Relaxed structures: CsCl

Films of CsCl with (110) faces were cut to different thicknesses. Each has the bulk's composition, and bare surfaces. The in-plane lattice was held at the bulk's, and all atoms relaxed.

The (110) surface of CsCl (Fm-3m), 4.9 Å film, relaxed in PBEsol (GPAW):
4
Lattice="6.8876 0 0 0 4.8703 0 0 0 15.4396" pbc="T T F"
Cs 3.444 2.435 6.6
Cl 0 2.435 6.692
Cl 3.444 0 8.748
Cs 0 0 8.84

The (110) surface of CsCl (Fm-3m), 7.3 Å film, relaxed in PBEsol (GPAW):
6
Lattice="6.8876 0 0 0 4.8703 0 0 0 17.8793" pbc="T T F"
Cl 0 2.435 6.586
Cs 3.444 2.435 6.59
Cs 0 0 8.94
Cl 3.444 0 8.94
Cl 0 2.435 11.294
Cs 3.444 2.435 11.289

The (110) surface of CsCl (Fm-3m), 9.8 Å film, relaxed in PBEsol (GPAW):
8
Lattice="6.8876 0 0 0 4.8703 0 0 0 20.3189" pbc="T T F"
Cl 0 2.435 6.633
Cs 3.444 2.435 6.57
Cl 3.444 0 8.83
Cs 0 0 8.911
Cs 3.444 2.435 11.408
Cl 0 2.435 11.489
Cs 0 0 13.749
Cl 3.444 0 13.686

The (110) surface of CsCl (Fm-3m), 12.2 Å film, relaxed in PBEsol (GPAW):
10
Lattice="6.8876 0 0 0 4.8703 0 0 0 22.7585" pbc="T T F"
Cl 0 2.435 6.598
Cs 3.444 2.435 6.584
Cs 0 0 8.898
Cl 3.444 0 8.88
Cl 0 2.435 11.379
Cs 3.444 2.435 11.379
Cs 0 0 13.86
Cl 3.444 0 13.878
Cl 0 2.435 16.161
Cs 3.444 2.435 16.174
